Relaxed structures: TiCoPtGa

One point defect at a time was put into TiCoPtGa: Co vacancy; Ga vacancy. The perfect cell has 32 atoms. Its lattice was held, and the atoms relaxed.

A neutral Co vacancy in TiCoPtGa (R3m), 32-atom cell, spin-polarized, relaxed in PBEsol:
{"group": "R3m", "cell": {"a": 8.518, "c": 20.828}, "sites": [["Co", "3a", 0, 0, 0.3747], ["Co", "9b", 0.0002, 0.5001, 0.8745], ["Co", "9b", 0.1673, 0.3345, 0.7082], ["Ga", "3a", 0, 0, 0.2497], ["Ga", "3a", 0, 0, 0.7509], ["Ga", "9b", 0.0008, 0.5004, 0.7502], ["Ga", "9b", 0.1676, 0.3352, 0.5832], ["Pt", "3a", 0, 0, 0.1252], ["Pt", "3a", 0, 0, 0.6251], ["Pt", "9b", 0.0015, 0.5007, 0.1249], ["Pt", "9b", 0.1673, 0.3345, 0.9589], ["Ti", "3a", 0, 0, 0.5], ["Ti", "3a", 0, 0, 0.9982], ["Ti", "9b", 0.0053, 0.5026, 0.5007], ["Ti", "9b", 0.1668, 0.3337, 0.3333]]}

A neutral Co vacancy in TiCoPtGa (R3m), 32-atom cell, spin-polarized, relaxed in r2SCAN:
{"group": "R3m", "cell": {"a": 8.589, "c": 21.011}, "sites": [["Co", "3a", 0, 0, 0.3748], ["Co", "9b", 0.0002, 0.5001, 0.8748], ["Co", "9b", 0.1671, 0.3342, 0.7083], ["Ga", "3a", 0, 0, 0.2495], ["Ga", "3a", 0, 0, 0.7507], ["Ga", "9b", 0.0012, 0.5006, 0.7502], ["Ga", "9b", 0.1674, 0.3349, 0.5832], ["Pt", "3a", 0, 0, 0.125], ["Pt", "3a", 0, 0, 0.6251], ["Pt", "9b", 0.0012, 0.5006, 0.1248], ["Pt", "9b", 0.1672, 0.3344, 0.9587], ["Ti", "3a", 0, 0, 0.4998], ["Ti", "3a", 0, 0, 0.9973], ["Ti", "9b", 0.0001, 0.5, 0.0001], ["Ti", "9b", 0.0075, 0.5037, 0.5009]]}

A neutral Ga vacancy in TiCoPtGa (R3m), 32-atom cell, spin-polarized, relaxed in PBEsol:
{"group": "R3m", "cell": {"a": 8.518, "c": 20.828}, "sites": [["Co", "3a", 0, 0, 0.374], ["Co", "3a", 0, 0, 0.8741], ["Co", "9b", 0.0098, 0.5049, 0.8763], ["Co", "9b", 0.1672, 0.3344, 0.7077], ["Ga", "3a", 0, 0, 0.7502], ["Ga", "9b", 0.001, 0.5005, 0.7498], ["Ga", "9b", 0.1672, 0.3344, 0.5835], ["Pt", "3a", 0, 0, 0.1277], ["Pt", "3a", 0, 0, 0.6258], ["Pt", "9b", 0.0003, 0.5001, 0.1251], ["Pt", "9b", 0.171, 0.342, 0.9572], ["Ti", "3a", 0, 0, 0.5005], ["Ti", "3a", 0, 0, 0.9993], ["Ti", "9b", 0.0045, 0.5023, 0.999], ["Ti", "9b", 0.1682, 0.3364, 0.8341]]}

A neutral Ga vacancy in TiCoPtGa (R3m), 32-atom cell, spin-polarized, relaxed in r2SCAN:
{"group": "R3m", "cell": {"a": 8.589, "c": 21.011}, "sites": [["Co", "3a", 0, 0, 0.3738], ["Co", "3a", 0, 0, 0.8742], ["Co", "9b", 0.0099, 0.505, 0.8762], ["Co", "9b", 0.1667, 0.3335, 0.7081], ["Ga", "3a", 0, 0, 0.75], ["Ga", "9b", 0.0004, 0.5002, 0.2499], ["Ga", "9b", 0.1667, 0.3334, 0.0836], ["Pt", "3a", 0, 0, 0.1262], ["Pt", "3a", 0, 0, 0.6254], ["Pt", "9b", 0.0001, 0.5, 0.1249], ["Pt", "9b", 0.1692, 0.3384, 0.9576], ["Ti", "3a", 0, 0, 0.5005], ["Ti", "3a", 0, 0, 0.9996], ["Ti", "9b", 0.0035, 0.5018, 0.9992], ["Ti", "9b", 0.1676, 0.3353, 0.8339]]}
